Monoclinic CsKSc2Te4 from first principles

This crystal was built from RbScTe2 (P63/mmc) by replacing Rb by Cs, then replacing 50% of the Cs by K in an ordered pattern.

How was it computed?
Structure relaxed by r2SCAN in the program VASP. Also run on that structure: the hybrid HSE06 (VASP).

Computing times, on virtual CPUs of a shared Intel Xeon server
Method | k-points | One run
r2SCAN (VASP) | 6×6×6 | 13 min on 16 CPUs
HSE06 (VASP) | 3×3×3 | 28 min on 16 CPUs
One run is the wall time to compute the 16-atom cell from scratch, at fixed geometry with those k-points, plus any analysis of its bands, orbitals and charges, which differs between methods.

Spin-orbit coupling is left out of the properties listed below, though the crystal holds Te.

Where are the atoms?
data_CsKSc2Te4
_symmetry_space_group_name_H-M 'C2/m'
_symmetry_Int_Tables_number 12
_cell_length_a 34.955
_cell_length_b 4.335
_cell_length_c 7.504
_cell_angle_alpha 90
_cell_angle_beta 102.26
_cell_angle_gamma 90
loop_
_atom_site_label
_atom_site_fract_x
_atom_site_fract_y
_atom_site_fract_z
Sc1 0 0 0
Sc2 0 0.5 0.5
Sc3 0.2482 0 0.25
K1 0.1244 0 0.4585
Cs1 0.3744 0 0.0446
Te1 0.2986 0 0.6223
Te2 0.7955 0 0.1372
Te3 0.5476 0 0.2169
Te4 0.0466 0 0.7097

What does the calculation predict?
Band gap (eV): r2SCAN gives 1.19, HSE06 gives 1.65
Formation energy (eV/atom): r2SCAN gives −1.471
Volume per atom (Å³): r2SCAN gives 34.72
Harmonic-mean hole mass (m_e): r2SCAN gives 0.37

In r2SCAN the gap is nearly direct in this ordered cell; the valence edge is mainly Te p; the conduction edge is mainly Sc d. PBEsol in the program VASP disagrees on the band gap, giving 0.70 eV. LMBJ in the program VASP has no result, as it failed a test of convergence. The hybrid DD-RSH-CAM in the program VASP has no result, as it needs a permittivity, and no sound one was reached.

What is known of its stability?
At 0 K, the machine-learned potential PET-OMat-S finds no imaginary vibration in a supercell of 32 atoms. Its r2SCAN energy of mixing from CsScTe2 and KScTe2 in the P63/mmc structure is +12 meV/atom.